Relaxed structures: CaSc2In3

In CaSc2In3, one Ca atom in 4 was replaced by Ba or La. All runs used one cell of 24 atoms, in which the atoms and the lattice relaxed.

CaSc2In3 (P4/mmm), relaxed in PBEsol:
{"group": "P4/mmm", "cell": {"a": 3.587, "c": 10.906}, "sites": [["Ca", "1a", 0, 0, 0], ["In", "1d", 0.5, 0.5, 0.5], ["In", "2h", 0.5, 0.5, 0.1882], ["Sc", "2g", 0, 0, 0.3434]]}

CaSc2In3 (P4/mmm), relaxed in HSE06:
{"group": "P4/mmm", "cell": {"a": 3.635, "c": 11.048}, "sites": [["Ca", "1a", 0, 0, 0], ["In", "1d", 0.5, 0.5, 0.5], ["In", "2h", 0.5, 0.5, 0.1899], ["Sc", "2g", 0, 0, 0.3432]]}

Ba substituting for Ca in CaSc2In3 (P4/mmm), 1 in 4, relaxed in r2SCAN:
{"group": "I4/mmm", "cell": {"a": 7.31, "c": 22.409}, "sites": [["Ba", "2a", 0, 0, 0], ["Ca", "2b", 0, 0, 0.5], ["Ca", "4c", 0, 0.5, 0], ["In", "8f", 0.25, 0.25, 0.25], ["In", "16m", 0.2379, 0.2379, 0.4014], ["Sc", "4e", 0, 0, 0.1707], ["Sc", "4e", 0, 0, 0.3204], ["Sc", "8g", 0, 0.5, 0.1723]]}

Ba substituting for Ca in CaSc2In3 (P4/mmm), 1 in 4, relaxed in PBEsol:
{"group": "I4/mmm", "cell": {"a": 7.209, "c": 22.243}, "sites": [["Ba", "2a", 0, 0, 0], ["Ca", "2b", 0, 0, 0.5], ["Ca", "4c", 0, 0.5, 0], ["In", "8f", 0.25, 0.25, 0.25], ["In", "16m", 0.2385, 0.2385, 0.4019], ["Sc", "4e", 0, 0, 0.1709], ["Sc", "4e", 0, 0, 0.3208], ["Sc", "8g", 0, 0.5, 0.1724]]}

Ba substituting for Ca in CaSc2In3 (P4/mmm), 1 in 4, relaxed in HSE06:
{"group": "I4/mmm", "cell": {"a": 7.303, "c": 22.577}, "sites": [["Ba", "2a", 0, 0, 0], ["Ca", "2b", 0, 0, 0.5], ["Ca", "4c", 0, 0.5, 0], ["In", "8f", 0.25, 0.25, 0.25], ["In", "16m", 0.2383, 0.2383, 0.4012], ["Sc", "4e", 0, 0, 0.1709], ["Sc", "4e", 0, 0, 0.3204], ["Sc", "8g", 0, 0.5, 0.1724]]}

La substituting for Ca in CaSc2In3 (P4/mmm), 1 in 4, relaxed in r2SCAN:
{"group": "I4/mmm", "cell": {"a": 7.29, "c": 22.066}, "sites": [["Ca", "2b", 0, 0, 0.5], ["Ca", "4c", 0, 0.5, 0], ["In", "8f", 0.25, 0.25, 0.25], ["In", "16m", 0.2448, 0.2448, 0.4041], ["La", "2a", 0, 0, 0], ["Sc", "4e", 0, 0, 0.1717], ["Sc", "4e", 0, 0, 0.3256], ["Sc", "8g", 0, 0.5, 0.1718]]}

La substituting for Ca in CaSc2In3 (P4/mmm), 1 in 4, relaxed in PBEsol:
{"group": "I4/mmm", "cell": {"a": 7.21, "c": 21.805}, "sites": [["Ca", "2b", 0, 0, 0.5], ["Ca", "4c", 0, 0.5, 0], ["In", "8f", 0.25, 0.25, 0.25], ["In", "16m", 0.2448, 0.2448, 0.4045], ["La", "2a", 0, 0, 0], ["Sc", "4e", 0, 0, 0.1715], ["Sc", "4e", 0, 0, 0.3256], ["Sc", "8g", 0, 0.5, 0.1717]]}

La substituting for Ca in CaSc2In3 (P4/mmm), 1 in 4, relaxed in HSE06:
{"group": "I4/mmm", "cell": {"a": 7.29, "c": 22.163}, "sites": [["Ca", "2b", 0, 0, 0.5], ["Ca", "4c", 0, 0.5, 0], ["In", "8f", 0.25, 0.25, 0.25], ["In", "16m", 0.2456, 0.2456, 0.4039], ["La", "2a", 0, 0, 0], ["Sc", "4e", 0, 0, 0.1722], ["Sc", "4e", 0, 0, 0.3261], ["Sc", "8g", 0, 0.5, 0.1718]]}
